Relaxed structures: ReSTe

In ReSTe, every Re atom was replaced by Mo or Ta. Each began in the structure of ReSTe, and the atoms and the lattice relaxed within its symmetry.

ReSTe (R3m), unstable to distortion according to a learned potential, relaxed in r2SCAN+D3(BJ) (VASP):
{"group": "R3m", "cell": {"a": 3.277, "c": 19.95}, "sites": [["Re", "3a", 0, 0, 0.9904], ["S", "3a", 0, 0, 0.2533], ["Te", "3a", 0, 0, 0.425]]}

ReSTe (R3m), unstable to distortion according to a learned potential, relaxed in LDA (SIESTA):
{"group": "R3m", "cell": {"a": 3.235, "c": 19.388}, "sites": [["Re", "3a", 0, 0, 0.9892], ["S", "3a", 0, 0, 0.2498], ["Te", "3a", 0, 0, 0.4298]]}

MoSTe (R3m), relaxed in r2SCAN+D3(BJ) (VASP):
{"group": "R3m", "cell": {"a": 3.35, "c": 19.498}, "sites": [["Mo", "3a", 0, 0, 0.9932], ["S", "3a", 0, 0, 0.2516], ["Te", "3a", 0, 0, 0.4238]]}

MoSTe (R3m), relaxed in LDA (SIESTA):
{"group": "R3m", "cell": {"a": 3.324, "c": 18.824}, "sites": [["Mo", "3a", 0, 0, 0.0076], ["S", "3a", 0, 0, 0.7516], ["Te", "3a", 0, 0, 0.5721]]}

TaSTe (R3m), relaxed in r2SCAN+D3(BJ) (VASP):
{"group": "R3m", "cell": {"a": 3.5, "c": 19.51}, "sites": [["S", "3a", 0, 0, 0.2527], ["Ta", "3a", 0, 0, 0.9918], ["Te", "3a", 0, 0, 0.4242]]}

TaSTe (R3m), relaxed in LDA (SIESTA):
{"group": "R3m", "cell": {"a": 3.448, "c": 18.626}, "sites": [["S", "3a", 0, 0, 0.2488], ["Ta", "3a", 0, 0, 0.9908], ["Te", "3a", 0, 0, 0.4291]]}

TaSTe (R3m), held on the lattice of ReSTe, relaxed in r2SCAN+D3(BJ) (VASP):
{"group": "R3m", "cell": {"a": 3.277, "c": 19.951}, "sites": [["S", "3a", 0, 0, 0.751], ["Ta", "3a", 0, 0, 0.0085], ["Te", "3a", 0, 0, 0.5718]]}

TaSTe (R3m), held on the lattice of ReSTe, relaxed in PBE+D3(BJ) (VASP):
{"group": "R3m", "cell": {"a": 3.238, "c": 19.656}, "sites": [["S", "3a", 0, 0, 0.7554], ["Ta", "3a", 0, 0, 0.0098], ["Te", "3a", 0, 0, 0.5661]]}

TaSTe (R3m), held on the lattice of ReSTe, relaxed in LDA (SIESTA):
{"group": "R3m", "cell": {"a": 3.235, "c": 19.389}, "sites": [["S", "3a", 0, 0, 0.2453], ["Ta", "3a", 0, 0, 0.9899], ["Te", "3a", 0, 0, 0.4335]]}
